Orthorhombic LuScAl2O6 from first principles

This crystal was built from LaScAl2O6 (Imm2; itself made from LaAlO3 by substitution) by replacing La by Lu.

The geometry is from PBEsol (VASP, 520 eV cutoff) under symmetry constraints. Single-point runs followed with the hybrid HSE06 (VASP) and mBJ (VASP). Values from the machine-learned potential SevenNet-l3i5 follow a separate relaxation.

Computing times, on virtual CPUs of a shared Intel Xeon server
Method | k-points | One run
PBEsol (VASP) | 6×6×6 | 2.1 min on 1 CPU
mBJ (VASP) | 6×6×6 | 4.5 min on 1 CPU
HSE06 (VASP) | 4×4×4 | 13 min on 16 CPUs
SevenNet-l3i5 | n/a | 1.4 s on 1 CPU
One run is the wall time to compute the 10-atom cell from scratch, at fixed geometry with those k-points, plus any analysis of its bands, orbitals and charges, which differs between methods.

A machine-learned potential finds that this structure, once disturbed, distorts and gains at least 8 meV per atom.

Band gap (eV): PBEsol gives 3.80, HSE06 gives 5.63, mBJ gives 5.08
Formation energy (eV/atom): PBEsol gives −3.342, SevenNet-l3i5 gives −3.254
Volume per atom (Å³): PBEsol gives 9.71, SevenNet-l3i5 gives 9.95
Harmonic-mean electron mass (m_e): PBEsol gives 1.403, mBJ gives 2.529
Harmonic-mean hole mass (m_e): PBEsol gives 1.21
Mean electronic permittivity: PBEsol gives 4.38
Highest TO phonon at Γ (cm⁻¹): PBEsol gives 758, SevenNet-l3i5 gives 729

In PBEsol the gap is direct; the valence edge is mainly O p; the conduction edge is mainly Sc d.

At 0 K, PBEsol finds it unstable, with imaginary vibration at the zone centre (down to 78i cm⁻¹).

The crystal is orthorhombic, Imm2 (No. 44), with a = 5.148 Å, b = 7.396 Å, c = 5.101 Å. Its sites are O 8e (0.257, 0.313, 0.257), 2b (1/2, 0, 0.104), 2a (0, 0, 0.375); Al 4d (0, 0.252, 0.501); Sc 2a (0, 0, 0.969); Lu 2b (0, 1/2, 0.023). Lu has 5 O at 2.14 to 2.26 Å; Sc has 5 O at 2.07 to 2.16 Å; Al has 6 O at 1.87 to 1.97 Å.